Relaxed structures: In2PbF4

In In2PbF4, every Pb atom was replaced by Ca, Ge or Sn. Each began in the structure of In2PbF4, and the atoms and the lattice relaxed within its symmetry.

In2PbF4 (I4/mmm), relaxed in rev-vdW-DF2 (VASP):
{"group": "I4/mmm", "cell": {"a": 4.137, "c": 15.915}, "sites": [["F", "8g", 0, 0.5, 0.0949], ["In", "4e", 0, 0, 0.3189], ["Pb", "2a", 0, 0, 0]]}

In2PbF4 (I4/mmm), relaxed in LDA (GPAW):
{"group": "I4/mmm", "cell": {"a": 3.988, "c": 15.329}, "sites": [["F", "8g", 0, 0.5, 0.0978], ["In", "4e", 0, 0, 0.3138], ["Pb", "2a", 0, 0, 0]]}

In2PbF4 (I4/mmm), relaxed in r2SCAN+rVV10 (VASP):
{"group": "I4/mmm", "cell": {"a": 4.055, "c": 15.661}, "sites": [["F", "8g", 0, 0.5, 0.0969], ["In", "4e", 0, 0, 0.3153], ["Pb", "2a", 0, 0, 0]]}

In2CaF4 (I4/mmm), relaxed in LDA (GPAW):
{"group": "I4/mmm", "cell": {"a": 3.808, "c": 15.044}, "sites": [["Ca", "2a", 0, 0, 0], ["F", "8g", 0, 0.5, 0.088], ["In", "4e", 0, 0, 0.3175]]}

In2CaF4 (I4/mmm), relaxed in r2SCAN+rVV10 (VASP):
{"group": "I4/mmm", "cell": {"a": 3.876, "c": 15.385}, "sites": [["Ca", "2a", 0, 0, 0], ["F", "8g", 0, 0.5, 0.0875], ["In", "4e", 0, 0, 0.3189]]}

In2GeF4 (I4/mmm), unstable to distortion according to a learned potential, relaxed in rev-vdW-DF2 (VASP):
{"group": "I4/mmm", "cell": {"a": 3.941, "c": 15.774}, "sites": [["F", "8g", 0, 0.5, 0.0864], ["Ge", "2a", 0, 0, 0], ["In", "4e", 0, 0, 0.3221]]}

In2GeF4 (I4/mmm), unstable to distortion according to a learned potential, relaxed in LDA (GPAW):
{"group": "I4/mmm", "cell": {"a": 3.814, "c": 15.069}, "sites": [["F", "8g", 0, 0.5, 0.0886], ["Ge", "2a", 0, 0, 0], ["In", "4e", 0, 0, 0.3171]]}

In2GeF4 (I4/mmm), unstable to distortion according to a learned potential, relaxed in r2SCAN+rVV10 (VASP):
{"group": "I4/mmm", "cell": {"a": 3.88, "c": 15.384}, "sites": [["F", "8g", 0, 0.5, 0.0882], ["Ge", "2a", 0, 0, 0], ["In", "4e", 0, 0, 0.3185]]}

In2SnF4 (I4/mmm), relaxed in rev-vdW-DF2 (VASP) (doubtful):
{"group": "I4/mmm", "cell": {"a": 4.091, "c": 15.883}, "sites": [["F", "8g", 0, 0.5, 0.093], ["In", "4e", 0, 0, 0.3193], ["Sn", "2a", 0, 0, 0]]}

In2SnF4 (I4/mmm), relaxed in LDA (GPAW):
{"group": "I4/mmm", "cell": {"a": 3.946, "c": 15.272}, "sites": [["F", "8g", 0, 0.5, 0.0957], ["In", "4e", 0, 0, 0.3141], ["Sn", "2a", 0, 0, 0]]}

In2SnF4 (I4/mmm), relaxed in r2SCAN+rVV10 (VASP):
{"group": "I4/mmm", "cell": {"a": 4.011, "c": 15.601}, "sites": [["F", "8g", 0, 0.5, 0.095], ["In", "4e", 0, 0, 0.3156], ["Sn", "2a", 0, 0, 0]]}

In2SnF4 (I4/mmm), held on the lattice of In2PbF4, relaxed in rev-vdW-DF2 (VASP):
{"group": "I4/mmm", "cell": {"a": 4.137, "c": 15.914}, "sites": [["F", "8g", 0, 0.5, 0.0921], ["In", "4e", 0, 0, 0.3213], ["Sn", "2a", 0, 0, 0]]}

In2SnF4 (I4/mmm), held on the lattice of In2PbF4, relaxed in LDA (GPAW):
{"group": "I4/mmm", "cell": {"a": 3.988, "c": 15.329}, "sites": [["F", "8g", 0, 0.5, 0.0947], ["In", "4e", 0, 0, 0.3162], ["Sn", "2a", 0, 0, 0]]}

In2SnF4 (I4/mmm), held on the lattice of In2PbF4, relaxed in r2SCAN+rVV10 (VASP):
{"group": "I4/mmm", "cell": {"a": 4.055, "c": 15.66}, "sites": [["F", "8g", 0, 0.5, 0.0939], ["In", "4e", 0, 0, 0.3177], ["Sn", "2a", 0, 0, 0]]}
